Sc5P4O (I4)

The starting structure is a calculated one from the Alexandria database (agm003659025).

We optimised the atoms and lattice with plane-wave r2SCAN in VASP, keeping the symmetry. For comparison we relaxed it with the machine-learned potential MACE-MPA-0.

Computing times, on virtual CPUs of a shared AMD EPYC server
Method | k-points | One run
r2SCAN (VASP) | 7×7×7 | 4.6 min on 2 CPUs
SCAN (VASP) | 7×7×7 | 6.4 min on 2 CPUs
HSE06 (VASP) | 6×6×6 | 35 min on 16 CPUs
MACE-MPA-0 | n/a | under 1 s on 1 CPU
One run is the wall time to compute the 10-atom cell from scratch, at fixed geometry with those k-points, plus any analysis of its bands, orbitals and charges, which differs between methods. HSE06 (VASP) takes its exact exchange from every second k-point along each axis.

The formation energy's elemental references include orthorhombic P. The density of states is a broadened average over interpolated bands, and can be 20% or more from the value at the Fermi level itself.

The crystal is tetragonal, I4 (No. 79), with a = 8.154 Å, c = 5.283 Å. Its sites are O 2a (0, 0, 0.390); P 8c (0.404, 0.200, 0.435); Sc 2a (0, 0, 0.000), 8c (0.098, 0.287, 0.435).

At 0 K, MACE-MPA-0 finds no imaginary vibration in a supercell of 80 atoms.

Method | Formation energy (eV/atom) | Bulk modulus (GPa) | Density of states within 0.4 eV of E_F (states/eV per atom)
r2SCAN | −1.937 | n/a | 0.20
MACE-MPA-0 | −1.760 | 82 | n/a